Relaxed structures: Co2Cu3

The amount of Ni in Co2Cu3 was varied, by putting it in place of one Co atom in cells of 35, 20 and 10 atoms. In each cell the atoms and the lattice relaxed.

Co2Cu3 (R-3m), spin-polarized, relaxed in PBE:
{"group": "R-3m", "cell": {"a": 2.511, "c": 31.717}, "sites": [["Co", "6c", 0, 0, 0.3999], ["Cu", "3a", 0, 0, 0], ["Cu", "6c", 0, 0, 0.2004]]}

Ni substituting for Co in Co2Cu3 (R-3m), 7.14% Ni, spin-polarized, relaxed in PBE:
{"group": "R3", "cell": {"a": 6.644, "c": 31.659}, "sites": [["Co", "3a", 0, 0, 0.1143], ["Co", "9b", 0.0474, 0.8101, 0.981], ["Co", "9b", 0.0479, 0.8093, 0.7809], ["Co", "9b", 0.1432, 0.4288, 0.1141], ["Co", "9b", 0.1439, 0.4295, 0.3144], ["Cu", "3a", 0, 0, 0.5139], ["Cu", "3a", 0, 0, 0.7144], ["Cu", "3a", 0, 0, 0.9146], ["Cu", "9b", 0.0476, 0.8095, 0.3808], ["Cu", "9b", 0.0477, 0.8095, 0.1807], ["Cu", "9b", 0.0479, 0.8096, 0.5813], ["Cu", "9b", 0.1426, 0.4284, 0.7143], ["Cu", "9b", 0.1426, 0.4285, 0.5139], ["Cu", "9b", 0.1432, 0.429, 0.9148], ["Ni", "3a", 0, 0, 0.3143]]}

Ni substituting for Co in Co2Cu3 (R-3m), 12.5% Ni, spin-polarized, relaxed in PBE:
{"group": "R3m", "cell": {"a": 5.025, "c": 31.629}, "sites": [["Co", "3a", 0, 0, 0.6002], ["Co", "9b", 0.0002, 0.5001, 0.6002], ["Co", "9b", 0.0009, 0.5005, 0.3999], ["Cu", "3a", 0, 0, 0.0001], ["Cu", "3a", 0, 0, 0.2002], ["Cu", "3a", 0, 0, 0.7997], ["Cu", "9b", 0.0001, 0.5001, 0.0002], ["Cu", "9b", 0.0002, 0.5001, 0.2003], ["Cu", "9b", 0.1668, 0.3337, 0.1327], ["Ni", "3a", 0, 0, 0.3999]]}

Ni substituting for Co in Co2Cu3 (R-3m), 25% Ni, spin-polarized, relaxed in PBE:
10
Lattice="-1.2571 2.1774 0 1.2571 2.1774 0 1.2571 0.7258 -21.0226" pbc="T T T"
Cu 0 2.903 -21.014
Co 1.257 2.177 -18.904
Cu 1.257 3.629 -16.804
Cu 0 2.903 -14.681
Ni 1.257 2.177 -12.612
Cu 1.257 3.629 -10.539
Co 0 2.903 -8.435
Cu 1.257 2.177 -6.332
Cu 0 1.452 -4.202
Co 0 2.903 -2.1
